Relaxed structures: Ti7NiSi8

One point defect at a time was put into Ti7NiSi8: Si vacancy (site 6 of 6); Ti vacancy (site 4 of 5). The perfect cell has 32 atoms. Its lattice was held, and the atoms relaxed.

A neutral Si vacancy (site 6 of 6) in Ti7NiSi8 (Cm), 32-atom cell, relaxed in PBE (GPAW):
31
Lattice="-4.2576 -5.8458 0 6.1367 0.0038 6.576 -1.8892 5.8493 6.5759" pbc="T T T"
Ti -2.724 -4.747 2.107
Ti -0.575 -1.797 2.107
Si -4.764 -3.205 2.925
Si -2.669 -0.329 2.925
Si -2.514 -2.643 3.578
Si -0.446 0.325 3.588
Ti -4.662 -1.078 4.415
Ti 1.465 -1.067 4.413
Ti -2.482 1.807 4.493
Ti -0.582 -4.049 4.553
Ti -1.529 -1.119 5.398
Ti 0.596 1.798 5.398
Si -3.485 0.256 6.338
Si -1.313 3.239 6.338
Si 0.56 -2.436 6.408
Si 2.491 0.214 6.408
Si -3.598 2.621 6.863
Si 2.544 2.621 6.851
Si -1.494 5.562 6.869
Ti -1.5 1.093 7.717
Ti 4.599 1.124 7.697
Ni 0.646 4.003 7.722
Ni 2.597 -1.892 7.781
Ti -0.602 -1.809 8.688
Ti 1.538 1.128 8.688
Si -2.682 -0.313 9.514
Si -0.524 2.649 9.514
Si -0.44 0.32 10.103
Si 1.718 3.222 10.175
Ti 0.535 1.823 11.984
Ti 2.686 4.777 11.984

A neutral Ti vacancy (site 4 of 5) in Ti7NiSi8 (Cm), 32-atom cell, relaxed in PBE (GPAW):
31
Lattice="-4.2576 -5.8458 0 6.1367 0.0038 6.576 -1.8892 5.8493 6.5759" pbc="T T T"
Ti -2.766 -4.736 2.135
Ti -0.599 -1.76 2.135
Si -4.755 -3.176 2.957
Si -2.693 -0.346 2.957
Si -2.499 -2.653 3.579
Si -0.467 0.34 3.585
Ti 1.47 -1.07 4.427
Ti -0.586 -4.046 4.526
Ti -4.675 -1.068 4.519
Ti -2.531 1.844 4.491
Ti -1.532 -1.147 5.371
Ti 0.621 1.81 5.371
Si 0.569 -2.562 6.346
Si 2.613 0.244 6.346
Si -3.372 0.29 6.46
Si -1.31 3.12 6.46
Si -3.607 2.627 6.919
Si 2.539 2.624 6.889
Si -1.441 5.523 6.867
Si 0.181 -0.131 6.968
Ni 2.526 -1.84 7.569
Ni 0.642 4.006 7.622
Ti 4.632 1.1 7.738
Ti -0.568 -1.823 8.722
Ti 1.561 1.1 8.722
Si -2.639 -0.294 9.376
Si -0.529 2.602 9.376
Si -0.451 0.328 10.113
Si 1.663 3.262 10.153
Ti 0.583 1.789 11.983
Ti 2.733 4.742 11.983
